Relaxed structures: TaWCN

A uniaxial stress strained TaWCN along [0001]. Positive strain is tensile. The atoms and the rest of the lattice relaxed, so that the only stress is the imposed one.

TaWCN (R3m), -3% uniaxial strain along [0001], relaxed in PBEsol (VASP):
{"group": "R3m", "cell": {"a": 3.145, "c": 14.756}, "sites": [["C", "3a", 0, 0, 0.9977], ["N", "3a", 0, 0, 0.4968], ["Ta", "3a", 0, 0, 0.744], ["W", "3a", 0, 0, 0.2614]]}

TaWCN (R3m), -1.5% uniaxial strain along [0001], relaxed in PBEsol (VASP):
{"group": "R3m", "cell": {"a": 3.131, "c": 14.984}, "sites": [["C", "3a", 0, 0, 0.9977], ["N", "3a", 0, 0, 0.4962], ["Ta", "3a", 0, 0, 0.744], ["W", "3a", 0, 0, 0.2621]]}

TaWCN (R3m), +1.5% uniaxial strain along [0001], relaxed in PBEsol (VASP):
{"group": "R3m", "cell": {"a": 3.104, "c": 15.44}, "sites": [["C", "3a", 0, 0, 0.0022], ["N", "3a", 0, 0, 0.5051], ["Ta", "3a", 0, 0, 0.2559], ["W", "3a", 0, 0, 0.7368]]}

TaWCN (R3m), +3% uniaxial strain along [0001], relaxed in PBEsol (VASP):
{"group": "R3m", "cell": {"a": 3.093, "c": 15.669}, "sites": [["C", "3a", 0, 0, 0.998], ["N", "3a", 0, 0, 0.494], ["Ta", "3a", 0, 0, 0.7442], ["W", "3a", 0, 0, 0.2638]]}

TaWCN (R3m), +3% uniaxial strain along [0001], other dimensions held, relaxed in PBEsol (VASP):
{"group": "R3m", "cell": {"a": 3.118, "c": 15.669}, "sites": [["C", "3a", 0, 0, 0.9979], ["N", "3a", 0, 0, 0.4937], ["Ta", "3a", 0, 0, 0.7441], ["W", "3a", 0, 0, 0.2642]]}
